Relaxed structures: Na3Cl2Br

Films of Na3Cl2Br with (110) faces were cut to different thicknesses. Each has the bulk's composition, and bare surfaces. Indices refer to the conventional cell of the ordered crystal (I4/mmm). On the cubic axes of the simpler crystal in which Cl and Br aren't told apart, (110) is of the type {100}. The in-plane lattice was held at the bulk's, and all atoms relaxed.

Na3Cl2Br (I4/mmm), relaxed in r2SCAN (VASP):
{"group": "I4/mmm", "cell": {"a": 4.042, "c": 17.083}, "sites": [["Br", "2b", 0, 0, 0.5], ["Cl", "4e", 0, 0, 0.1676], ["Na", "2a", 0, 0, 0], ["Na", "4e", 0, 0, 0.3289]]}

The (110) surface of Na3Cl2Br (I4/mmm), 5.7 Å film, relaxed in r2SCAN (VASP):
12
Lattice="5.7158 0 0 -2.8579 8.5413 0 0 0 15.859" pbc="T T F"
Br 0 0 6.319
Cl 2.858 2.853 6.496
Cl 0 5.688 6.496
Na 2.858 0 6.583
Na 0 2.923 6.631
Na 2.858 5.618 6.631
Na 2.858 2.923 9.228
Na 0 5.618 9.228
Na 0 0 9.276
Cl 0 2.853 9.363
Cl 2.858 5.688 9.363
Br 2.858 0 9.54

The (110) surface of Na3Cl2Br (I4/mmm), 5.7 Å film, relaxed in PBEsol (VASP):
12
Lattice="5.7181 0 0 -2.859 8.5485 0 0 0 15.859" pbc="T T F"
Br 0 0 6.308
Cl 2.859 2.852 6.497
Cl 0 5.697 6.497
Na 2.859 0 6.603
Na 0 2.926 6.616
Na 2.859 5.623 6.616
Na 2.859 2.926 9.243
Na 0 5.623 9.243
Na 0 0 9.256
Cl 0 2.852 9.362
Cl 2.859 5.697 9.362
Br 2.859 0 9.551

The (110) surface of Na3Cl2Br (I4/mmm), 8.6 Å film, relaxed in r2SCAN (VASP):
18
Lattice="5.7158 0 0 -2.8579 8.5413 0 0 0 18.7179" pbc="T T F"
Br 0 0 6.301
Na 2.858 0 6.478
Cl 2.858 2.864 6.549
Cl 0 5.677 6.549
Na 0 2.925 6.623
Na 2.858 5.617 6.623
Na 0 0 9.359
Br 2.858 0 9.359
Cl 0 2.84 9.359
Na 2.858 2.914 9.359
Na 0 5.627 9.359
Cl 2.858 5.701 9.359
Na 0 2.925 12.095
Na 2.858 5.617 12.095
Na 2.858 0 12.24
Cl 2.858 2.864 12.169
Cl 0 5.677 12.169
Br 0 0 12.417

The (110) surface of Na3Cl2Br (I4/mmm), 8.6 Å film, relaxed in PBEsol (VASP):
18
Lattice="5.7181 0 0 -2.859 8.5485 0 0 0 18.7179" pbc="T T F"
Br 0 0 6.303
Na 2.859 0 6.475
Cl 2.859 2.864 6.538
Cl 0 5.685 6.538
Na 0 2.925 6.608
Na 2.859 5.623 6.608
Na 0 0 9.359
Br 2.859 0 9.359
Cl 0 2.84 9.359
Na 2.859 2.914 9.359
Na 0 5.634 9.359
Cl 2.859 5.708 9.359
Na 0 2.925 12.11
Na 2.859 5.623 12.11
Na 2.859 0 12.243
Cl 2.859 2.864 12.18
Cl 0 5.685 12.18
Br 0 0 12.415

The (110) surface of Na3Cl2Br (I4/mmm), 11.4 Å film, relaxed in r2SCAN (VASP):
24
Lattice="5.7158 0 0 -2.8579 8.5413 0 0 0 21.5769" pbc="T T F"
Br 0 0 6.278
Na 2.858 0 6.462
Cl 2.858 2.863 6.562
Cl 0 5.678 6.562
Na 0 2.928 6.655
Na 2.858 5.614 6.655
Na 0 0 9.281
Br 2.858 0 9.354
Cl 0 2.853 9.397
Na 2.858 2.918 9.37
Na 0 5.624 9.37
Cl 2.858 5.688 9.397
Br 0 0 12.223
Na 0 2.918 12.207
Cl 2.858 2.853 12.18
Na 2.858 5.624 12.207
Cl 0 5.688 12.18
Na 2.858 0 12.296
Na 2.858 2.928 14.922
Na 0 5.614 14.922
Cl 0 2.863 15.015
Cl 2.858 5.678 15.015
Na 0 0 15.114
Br 2.858 0 15.299

The (110) surface of Na3Cl2Br (I4/mmm), 11.4 Å film, relaxed in PBEsol (VASP):
24
Lattice="5.7181 0 0 -2.859 8.5485 0 0 0 21.5769" pbc="T T F"
Br 0 0 6.269
Na 2.859 0 6.477
Cl 2.859 2.862 6.547
Cl 0 5.687 6.547
Na 0 2.929 6.631
Na 2.859 5.62 6.631
Na 0 0 9.269
Br 2.859 0 9.361
Cl 0 2.852 9.39
Na 2.859 2.913 9.359
Na 0 5.635 9.359
Cl 2.859 5.696 9.39
Br 0 0 12.216
Na 0 2.913 12.218
Cl 2.859 2.852 12.187
Na 2.859 5.635 12.218
Cl 0 5.696 12.187
Na 2.859 0 12.307
Na 2.859 2.929 14.946
Na 0 5.62 14.946
Cl 0 2.862 15.03
Cl 2.859 5.687 15.03
Na 0 0 15.1
Br 2.859 0 15.307
